Pb4ZnS3Se2 (R3m)

Pb4ZnS3Se2 was modelled from Pb4CdS3Se2 (R3m; itself made from PbS by substitution) by replacing Cd by Zn.

Our DFT code relaxed the cell in HSE06, with our DFT code's soft PAW datasets, plane waves to 420 eV, Gaussian smearing of 0.02 eV, and energies, forces and stresses corrected to twice the k-points along each axis by r2SCAN's change. A copy was also relaxed with r2SCAN (our DFT code) and the hybrid HSE03+SOC (our DFT code).

Computing times, on virtual CPUs of a shared AMD EPYC server
Method | k-points | One run
HSE06 (our DFT code) | 4×4×4 | 1.9 min on 2 CPUs
r2SCAN (our DFT code) | 7×7×7 | 2.7 min on 1 CPU
MS-B86bl (VASP) | 7×7×7 | not given
LAK (VASP) | 7×7×7 | not given
HSE03+SOC (our DFT code) | 4×4×4 | 3 min on 12 CPUs
One run is the wall time to compute the 10-atom cell from scratch, at fixed geometry with those k-points, plus any analysis of its bands, orbitals and charges, which differs between methods. Semilocal runs correct the energies, forces and stresses of HSE06 (our DFT code) and HSE03+SOC (our DFT code) for a coarse k-mesh, and a single run's time leaves them out.

A machine-learned potential finds that this structure, once disturbed, distorts and gains at least 36 meV per atom. The formation energy's elemental references include the S8 molecule. HSE03 is the screened hybrid HSE with about the range that was first printed for it, which is shorter than HSE06's. The HSE06 k-mesh is coarse, which can put its gap about 0.05 eV off.

The crystal is trigonal (R3m). Its primitive cell in fractional coordinates:
a, b, c = 4.142, 4.142, 17.691 Å; α, β, γ = 90°, 96.72°, 120°
S 0.8124 0.9062 0.7185
S 0.1968 0.0984 0.2953
S 0.3938 0.6969 0.0907
Se 0.6226 0.3113 0.9339
Se 0.0037 0.5018 0.5055
Zn 0.9938 0.9969 0.9907
Pb 0.2035 0.6017 0.8052
Pb 0.4005 0.2002 0.6007
Pb 0.5879 0.7939 0.3818
Pb 0.7852 0.3926 0.1777

At 0 K, HSE06 finds it unstable, with imaginary vibration at the zone centre (down to 40i cm⁻¹), though PBEsol in our DFT code finds no imaginary vibration at the zone centre.

Band gap (eV): HSE06 gives 0.97, r2SCAN gives 0.76, HSE03+SOC gives 0.78
Formation energy (eV/atom): HSE06 gives −0.547, r2SCAN gives −0.628
Volume per atom (Å³): HSE06 gives 26.04, r2SCAN gives 26.00, HSE03+SOC gives 26.53
Harmonic-mean electron mass (m_e): r2SCAN gives 0.275, HSE03+SOC gives 0.329

In HSE06 the gap is indirect. PBEsol in our DFT code disagrees on the band gap, giving 0.06 eV. AM05 in the program VASP disagrees on the band gap, giving 0.17 eV.